Relaxed structures: Re2WMoTe8

In Re2WMoTe8, every Mo atom was replaced by Ti or Ta. Each began in the structure of Re2WMoTe8, and the atoms and the lattice relaxed within its symmetry.

Re2WMoTe8 (Pm), unstable to distortion according to a learned potential, relaxed in PBE+D3(BJ) (GPAW):
{"group": "Pm", "cell": {"a": 6.29, "b": 3.409, "c": 13.644, "beta": 95.34}, "sites": [["Mo", "1a", 0.055, 0, 0.9865], ["Re", "1b", 0.4319, 0.5, 0.9978], ["Re", "1b", 0.9435, 0.5, 0.488], ["Te", "1a", 0.2084, 0, 0.6003], ["Te", "1a", 0.3449, 0, 0.1416], ["Te", "1a", 0.6487, 0, 0.8852], ["Te", "1a", 0.8043, 0, 0.3425], ["Te", "1b", 0.1447, 0.5, 0.8428], ["Te", "1b", 0.3004, 0.5, 0.3844], ["Te", "1b", 0.7134, 0.5, 0.643], ["Te", "1b", 0.8302, 0.5, 0.0999], ["W", "1a", 0.5747, 0, 0.4974]]}

Re2WMoTe8 (Pm), unstable to distortion according to a learned potential, relaxed in optB88-vdW (CP2K):
{"group": "Pm", "cell": {"a": 6.33, "b": 3.571, "c": 14.464, "beta": 92.21}, "sites": [["Mo", "1a", 0.0618, 0, 0.9865], ["Re", "1b", 0.4253, 0.5, 0.9984], ["Re", "1b", 0.9355, 0.5, 0.4861], ["Te", "1a", 0.1892, 0, 0.5939], ["Te", "1a", 0.3349, 0, 0.1352], ["Te", "1a", 0.6556, 0, 0.8909], ["Te", "1a", 0.825, 0, 0.3483], ["Te", "1b", 0.1554, 0.5, 0.8491], ["Te", "1b", 0.3206, 0.5, 0.3898], ["Te", "1b", 0.6919, 0.5, 0.6369], ["Te", "1b", 0.8223, 0.5, 0.0958], ["W", "1a", 0.5825, 0, 0.4985]]}

Re2WTiTe8 (Pm), unstable to distortion according to a learned potential, relaxed in optB88-vdW (CP2K):
{"group": "Pm", "cell": {"a": 6.365, "b": 3.581, "c": 14.217, "beta": 92.48}, "sites": [["Re", "1b", 0.4444, 0.5, 0.0007], ["Re", "1b", 0.9148, 0.5, 0.5151], ["Te", "1a", 0.1489, 0, 0.4058], ["Te", "1a", 0.3361, 0, 0.8624], ["Te", "1a", 0.6938, 0, 0.1103], ["Te", "1a", 0.8306, 0, 0.6549], ["Te", "1b", 0.1993, 0.5, 0.1531], ["Te", "1b", 0.3194, 0.5, 0.6111], ["Te", "1b", 0.6464, 0.5, 0.3608], ["Te", "1b", 0.8237, 0.5, 0.9028], ["Ti", "1a", 0.0811, 0, 0.0125], ["W", "1a", 0.5612, 0, 0.5012]]}

Re2WTaTe8 (Pm), unstable to distortion according to a learned potential, relaxed in r2SCAN+rVV10 (VASP):
{"group": "Pm", "cell": {"a": 6.298, "b": 3.506, "c": 14.299, "beta": 90.4}, "sites": [["Re", "1b", 0.4611, 0.5, 0.0003], ["Re", "1b", 0.9057, 0.5, 0.5131], ["Ta", "1a", 0.1, 0, 0.0148], ["Te", "1a", 0.1426, 0, 0.4069], ["Te", "1a", 0.3612, 0, 0.8632], ["Te", "1a", 0.7019, 0, 0.1084], ["Te", "1a", 0.8011, 0, 0.6492], ["Te", "1b", 0.2075, 0.5, 0.1548], ["Te", "1b", 0.2913, 0.5, 0.6098], ["Te", "1b", 0.6445, 0.5, 0.3656], ["Te", "1b", 0.8447, 0.5, 0.9024], ["W", "1a", 0.5384, 0, 0.502]]}

Re2WTaTe8 (Pm), unstable to distortion according to a learned potential, relaxed in optB88-vdW (CP2K):
{"group": "Pm", "cell": {"a": 6.32, "b": 3.615, "c": 14.403, "beta": 90.4}, "sites": [["Re", "1b", 0.4466, 0.5, 0.9992], ["Re", "1b", 0.9079, 0.5, 0.5151], ["Ta", "1a", 0.092, 0, 0.0144], ["Te", "1a", 0.1507, 0, 0.4077], ["Te", "1a", 0.3523, 0, 0.8609], ["Te", "1a", 0.687, 0, 0.1085], ["Te", "1a", 0.8167, 0, 0.6525], ["Te", "1b", 0.1919, 0.5, 0.1552], ["Te", "1b", 0.3071, 0.5, 0.6101], ["Te", "1b", 0.6513, 0.5, 0.363], ["Te", "1b", 0.8386, 0.5, 0.9025], ["W", "1a", 0.5579, 0, 0.5014]]}
